Relaxed structures: HfTaSe4

Sheets with different numbers of (100) layers were taken from layered HfTaSe4, stacked as in the bulk. Indices refer to the conventional cell of the ordered crystal (C2/m). On the hexagonal axes of the simpler crystal in which Hf and Ta aren't told apart, (100) is of the type {0001}. Each sheet stands free in vacuum, and its atoms and in-plane lattice relaxed.

A sheet of HfTaSe4 (C2/m), 1 layer, relaxed in PBE+D3(BJ) (VASP):
6
Lattice="6.2204 0 0 0 3.5761 0 0 0 16.2746" pbc="T T F"
Se 2.11 0 6.514
Se 5.143 1.788 6.499
Hf 0 0 8.137
Ta 3.11 1.788 8.137
Se 4.111 0 9.761
Se 1.077 1.788 9.775

A sheet of HfTaSe4 (C2/m), 2 layers, relaxed in PBE+D3(BJ) (VASP):
12
Lattice="6.2078 0 0 0 3.5673 0 0 0 22.3674" pbc="T T F"
Se 2.111 0 6.505
Se 5.13 1.784 6.488
Hf 0.005 0 8.122
Ta 3.107 1.784 8.143
Se 4.116 0 9.759
Se 1.077 1.784 9.763
Se 2.046 0 12.605
Se 5.215 1.784 12.608
Ta 0.017 0 14.224
Hf 3.118 1.784 14.246
Se 4.201 0 15.88
Se 1.012 1.784 15.863
